Relaxed structures: Fe2TeO6

In Fe2TeO6, every O atom was replaced by S or Se. Each began in the structure of Fe2TeO6, and the atoms and the lattice relaxed within its symmetry.

Fe2TeS6 (P42/mnm), spin-polarized, unstable to distortion according to a learned potential, relaxed in PBEsol (GPAW):
{"group": "P4_2/mnm", "cell": {"a": 5.417, "c": 10.927}, "sites": [["Fe", "4e", 0, 0, 0.1701], ["S", "4f", 0.1641, 0.1641, 0], ["S", "8j", 0.2037, 0.2037, 0.3162], ["Te", "2b", 0, 0, 0.5]]}

Fe2TeSe6 (P42/mnm), spin-polarized, unstable to distortion according to a learned potential, relaxed in PBEsol (GPAW):
{"group": "P4_2/mnm", "cell": {"a": 5.769, "c": 11.552}, "sites": [["Fe", "4e", 0, 0, 0.1705], ["Se", "4f", 0.1647, 0.1647, 0], ["Se", "8j", 0.2049, 0.2049, 0.314], ["Te", "2b", 0, 0, 0.5]]}
